Relaxed structures: Hf2InC

One point defect at a time was put into Hf2InC: In vacancy; Hf-on-In antisite. The perfect cell has 32 atoms. Its lattice was held, and the atoms relaxed.

A neutral In vacancy in Hf2InC (P63/mmc), 32-atom cell, relaxed in r2SCAN (VASP):
{"group": "P-6m2", "cell": {"a": 6.619, "c": 14.782}, "sites": [["C", "2i", "2/3", "1/3", 0.2481], ["C", "6n", 0.1667, 0.3334, 0.2486], ["Hf", "2g", 0, 0, 0.3308], ["Hf", "2h", "1/3", "2/3", 0.1665], ["Hf", "6n", 0.001, 0.5005, 0.3311], ["Hf", "6n", 0.3356, 0.1678, 0.1667], ["In", "1d", "1/3", "2/3", 0.5], ["In", "3j", 0.0022, 0.5011, 0], ["In", "3k", 0.3333, 0.1666, 0.5]]}

A neutral In vacancy in Hf2InC (P63/mmc), 32-atom cell, relaxed in PBEsol (GPAW):
{"group": "P-6m2", "cell": {"a": 6.585, "c": 14.7}, "sites": [["C", "2i", "2/3", "1/3", 0.2482], ["C", "6n", 0.1666, 0.3331, 0.2485], ["Hf", "2g", 0, 0, 0.3314], ["Hf", "2h", "1/3", "2/3", 0.1659], ["Hf", "6n", 0.0007, 0.5004, 0.3315], ["Hf", "6n", 0.3354, 0.1677, 0.1659], ["In", "1d", "1/3", "2/3", 0.5], ["In", "3j", 0.0031, 0.5015, 0], ["In", "3k", 0.3334, 0.1667, 0.5]]}

A neutral Hf-on-In antisite in Hf2InC (P63/mmc), 32-atom cell, relaxed in r2SCAN (VASP):
{"group": "P-6m2", "cell": {"a": 6.619, "c": 14.782}, "sites": [["C", "2i", "2/3", "1/3", 0.252], ["C", "6n", 0.1667, 0.3334, 0.2531], ["Hf", "1a", 0, 0, 0], ["Hf", "2g", 0, 0, 0.335], ["Hf", "2h", "1/3", "2/3", 0.1665], ["Hf", "6n", 0.0005, 0.5003, 0.3334], ["Hf", "6n", 0.3305, 0.1653, 0.1694], ["In", "1d", "1/3", "2/3", 0.5], ["In", "3j", 0.5046, 0.0092, 0], ["In", "3k", 0.3332, 0.1666, 0.5]]}

A neutral Hf-on-In antisite in Hf2InC (P63/mmc), 32-atom cell, relaxed in PBEsol (GPAW):
{"group": "P-6m2", "cell": {"a": 6.585, "c": 14.7}, "sites": [["C", "2i", "2/3", "1/3", 0.2514], ["C", "6n", 0.1666, 0.3332, 0.2523], ["Hf", "1a", 0, 0, 0], ["Hf", "2g", 0, 0, 0.335], ["Hf", "2h", "1/3", "2/3", 0.1655], ["Hf", "6n", 0.0005, 0.5002, 0.3336], ["Hf", "6n", 0.3319, 0.1659, 0.1682], ["In", "1d", "1/3", "2/3", 0.5], ["In", "3j", 0.5038, 0.0076, 0], ["In", "3k", 0.3326, 0.1663, 0.5]]}
